Tetragonal Pb2OTe from first principles

Pb2OTe was modelled from Pb2OS (P-4m2; itself made from SnO by substitution) by replacing S by Te.

How was it computed?
The geometry is from rVV10 (our DFT code, 420 eV cutoff) under symmetry constraints.

Computing times, on virtual CPUs of a shared Intel Xeon (Granite Rapids) server
Method | k-points | One run
rVV10 (our DFT code) | 6×6×7 | 44 s on 1 CPU
LAK (VASP) | 6×6×7 | not given
r2SCANh (our DFT code) | 4×4×4 | 3 min on 1 CPU
One run is the wall time to compute the 4-atom cell from scratch, at fixed geometry with those k-points, plus any analysis of its bands, orbitals and charges, which differs between methods.

A machine-learned potential finds that this structure, once disturbed, distorts and gains at least 516 meV per atom. The geometry comes from the rVV10 functional, which tends to make lattice constants too large, by up to about 3%.

Where are the atoms?
The crystal is tetragonal, P-4m2 (No. 115), with a = 5.101 Å, c = 4.236 Å. Its sites are O 1b (1/2, 1/2, 0); Te 1a (0, 0, 0); Pb 2g (0, 1/2, 0.352).

What does the calculation predict?
Method | Formation energy (eV/atom) | Volume per atom (Å³) | Highest TO phonon at Γ (cm⁻¹)
rVV10 | −0.155 | 27.55 | 131

It has no band gap in rVV10. Local-orbital LDA in the program SIESTA disagrees on the volume per atom, giving 24.65 Å³.

What is known of its stability?
At 0 K, rVV10 finds it unstable, with imaginary vibration at the zone centre (down to 174i cm⁻¹).